Relaxed structures: Li2TaNbO6

In Li2TaNbO6, every Li atom was replaced by H, Na, K or Ag. Each began in the structure of Li2TaNbO6, and the atoms and the lattice relaxed within its symmetry.

Ag2TaNbO6 (R-3), relaxed in PBE (Quantum ESPRESSO):
{"group": "R-3", "cell": {"a": 5.552, "c": 13.908}, "sites": [["Ag", "6c", 0, 0, 0.2499], ["Nb", "3a", 0, 0, 0], ["O", "18f", 0.0002, 0.5591, 0.2499], ["Ta", "3b", 0, 0, 0.5]]}
